Relaxed structures: Ba2Se3S

The amount of N in Ba2Se3S was varied, by putting it in place of one S atom in cells of 36 and 24 atoms. In each cell the atoms and the lattice relaxed.

Ba2Se3S (P1), relaxed in HSE06:
6
Lattice="4.9331 -0.0123 -0.0029 2.4036 4.8211 -0.0098 2.3897 -0.4443 8.2325" pbc="T T T"
Se 5.994 2.544 1.851
S 4.874 4.477 2.162
Ba 3.563 2.185 4.04
Se 4.851 -0.172 5.916
Se 6.028 1.89 6.348
Ba 2.392 -0.444 8.225

N substituting for S in Ba2Se3S (P1), 16.7% N, spin-polarized, relaxed in HSE06:
36
Lattice="-5.0726 9.6767 -0.083 4.9124 5.2967 -8.2006 -7.3516 0.5147 -8.2021" pbc="T T T"
Ba -3.774 7.989 -12.394
Ba -6.35 12.836 -12.42
Se -9.968 10.442 -10.635
Se -5.033 10.482 -10.567
Se -0.12 10.473 -10.578
Se -7.465 5.606 -10.54
Se -2.508 5.643 -10.465
Se 2.403 5.644 -10.497
Se -6.332 7.696 -10.195
Se -3.768 2.835 -10.077
Se -1.3 7.684 -10.105
Se -3.873 12.529 -10.104
Ba -5.075 5.369 -8.33
Ba -2.568 10.15 -8.266
Ba -7.514 10.177 -8.307
Ba -7.329 0.53 -8.209
Ba 2.327 10.151 -8.233
Ba -0.059 5.347 -8.147
Se -6.227 3.116 -6.36
Se -1.387 3.171 -6.351
Se -3.963 7.829 -6.447
Se -8.84 7.931 -6.411
Se 1.069 7.871 -6.362
Se -1.465 12.701 -6.429
S -5.035 9.782 -6.155
S -7.418 5.008 -6.085
S -0.125 9.754 -6.06
S -9.949 9.866 -6.1
S 2.466 4.939 -6.023
N -2.004 4.806 -5.819
Ba -1.478 7.205 -4.385
Ba 1.16 2.605 -4.196
Ba -3.665 2.806 -4.215
Ba -6.356 7.544 -4.216
Se -3.83 7.206 -1.941
Se -1.286 2.361 -1.85

N substituting for S in Ba2Se3S (P1), 16.7% N, spin-polarized, relaxed in PBEsol:
36
Lattice="-4.9798 9.4889 -0.1421 4.7997 5.2322 -8.1756 -7.169 0.5802 -8.1219" pbc="T T T"
Ba -6.183 12.672 -12.388
Ba -3.651 7.922 -12.342
Se -9.787 10.271 -10.643
Se -4.947 10.33 -10.565
Se -0.168 10.301 -10.593
Se -7.349 5.547 -10.495
Se 2.303 5.568 -10.464
Se -2.479 5.579 -10.443
Se -1.22 7.637 -10.059
Se -6.157 7.655 -10.148
Se -3.75 12.396 -10.064
Se -3.644 2.875 -9.984
Ba -4.979 5.341 -8.296
Ba -7.376 10.029 -8.318
Ba -2.551 10.007 -8.263
Ba 2.22 9.992 -8.233
Ba -7.168 0.596 -8.122
Ba -0.091 5.308 -8.13
Se -3.886 7.737 -6.453
Se -1.416 12.466 -6.468
Se -1.304 3.097 -6.365
Se 1.057 7.738 -6.36
Se -8.618 7.824 -6.41
Se -6.032 3.102 -6.332
S -4.995 9.694 -6.135
S -9.755 9.761 -6.068
S 2.372 4.887 -5.999
S -7.272 4.986 -6.039
S -0.185 9.61 -6.031
N -1.925 4.707 -5.781
Ba -1.459 7.055 -4.41
Ba 1.16 2.585 -4.17
Ba -3.531 2.78 -4.193
Ba -6.198 7.442 -4.217
Se -3.72 7.113 -1.931
Se -1.215 2.355 -1.802

N substituting for S in Ba2Se3S (P1), 16.7% N, spin-polarized, relaxed in r2SCAN:
36
Lattice="-5.0756 9.7313 -0.075 4.9074 5.3158 -8.201 -7.3201 0.5299 -8.1795" pbc="T T T"
Ba -3.762 8.034 -12.373
Ba -6.334 12.906 -12.397
Se -9.947 10.487 -10.637
Se -5.012 10.535 -10.564
Se -0.108 10.523 -10.583
Se -7.427 5.629 -10.52
Se -2.485 5.668 -10.475
Se 2.41 5.663 -10.507
Se -3.756 2.847 -10.056
Se -6.303 7.739 -10.143
Se -1.289 7.732 -10.085
Se -3.863 12.602 -10.07
Ba -5.007 5.397 -8.289
Ba -7.487 10.241 -8.29
Ba -2.553 10.205 -8.255
Ba -7.291 0.548 -8.184
Ba -0.045 5.381 -8.154
Ba 2.332 10.199 -8.223
Se -1.405 3.204 -6.369
Se -3.953 7.888 -6.434
Se 1.059 7.908 -6.365
Se -8.822 7.99 -6.397
Se -1.475 12.766 -6.43
Se -6.21 3.14 -6.349
S -7.391 5.05 -6.053
S -9.925 9.938 -6.061
S -5.03 9.852 -6.133
S 2.46 4.961 -6.016
S -0.131 9.802 -6.033
N -2.043 4.841 -5.838
Ba -1.484 7.234 -4.368
Ba 1.146 2.614 -4.197
Ba -3.662 2.819 -4.198
Ba -6.344 7.591 -4.196
Se -3.824 7.256 -1.905
Se -1.285 2.379 -1.821

N substituting for S in Ba2Se3S (P1), 25% N, spin-polarized, relaxed in HSE06:
24
Lattice="-9.8792 0.0413 -0.0592 -0.0495 5.3347 -8.2399 -4.8442 -4.2579 -8.151" pbc="T T T"
Ba -4.894 1.088 -16.361
S -7.352 0.673 -14.291
S -12.32 0.747 -14.228
Se -5.002 0.847 -10.599
Se -9.927 0.926 -10.518
Se -3.835 2.918 -10.2
Se -11.114 -1.875 -10.077
Se -8.678 2.93 -10.105
Se -6.135 -1.867 -10.01
Ba -2.648 0.571 -8.365
Ba -9.815 -4.22 -8.18
Ba -7.465 0.591 -8.167
Se -1.43 2.976 -6.43
Se -6.293 3.109 -6.383
Se -3.691 -1.677 -6.32
Se -8.74 -1.596 -6.347
S -4.921 0.197 -6.047
N -9.319 0.047 -5.805
Ba -8.825 2.421 -4.383
Ba -6.196 -2.125 -4.208
Ba -11.034 -1.965 -4.216
Ba -3.812 2.702 -4.181
Se -7.437 0.325 -2.317
Se -2.481 0.355 -2.296

N substituting for S in Ba2Se3S (P1), 25% N, spin-polarized, relaxed in PBEsol:
24
Lattice="-9.6457 0.0421 -0.0549 -0.0456 5.2855 -8.2324 -4.7257 -4.0873 -8.0563" pbc="T T T"
Ba -4.811 1.218 -16.244
S -7.236 0.827 -14.173
S -12.058 0.882 -14.098
Ba -8.413 -1.403 -12.218
Se -4.932 0.871 -10.592
Se -9.739 0.987 -10.462
Se -3.711 2.964 -10.181
Se -10.794 -1.702 -9.95
Se -8.417 2.992 -10.039
Se -5.935 -1.685 -9.881
Ba -2.642 0.64 -8.319
Ba -7.334 0.665 -8.124
Se -1.386 2.957 -6.427
Se -6.101 3.076 -6.363
Se -8.476 -1.568 -6.341
Se -3.553 -1.591 -6.263
S -4.85 0.271 -5.984
N -9.044 0.051 -5.734
Ba -8.603 2.385 -4.384
Ba -6.028 -2.024 -4.162
Ba -10.718 -1.886 -4.171
Se -7.315 0.331 -2.31
Se -2.437 0.347 -2.293
Ba -4.887 0.014 -0.05

N substituting for S in Ba2Se3S (P1), 25% N, spin-polarized, relaxed in r2SCAN:
24
Lattice="-9.8533 0.0555 -0.0394 -0.0405 5.3607 -8.2328 -4.8092 -4.2707 -8.1338" pbc="T T T"
S -7.309 0.7 -14.257
S -12.262 0.773 -14.169
Se -4.958 0.837 -10.592
Se -9.872 0.939 -10.508
Se -3.806 2.933 -10.16
Se -8.634 2.963 -10.064
Se -11.07 -1.871 -10.045
Se -6.095 -1.857 -9.963
Ba -2.589 0.572 -8.335
Ba -9.758 -4.222 -8.156
Ba -7.421 0.613 -8.151
Ba -4.8 -4.256 -8.105
Se -1.417 3.005 -6.428
Se -6.27 3.139 -6.37
Se -3.668 -1.68 -6.31
Se -8.723 -1.581 -6.343
S -4.897 0.206 -6.02
N -9.322 0.066 -5.799
Ba -8.806 2.449 -4.358
Ba -6.174 -2.139 -4.193
Ba -11 -1.963 -4.183
Ba -3.795 2.719 -4.167
Se -7.417 0.321 -2.327
Se -2.462 0.356 -2.303
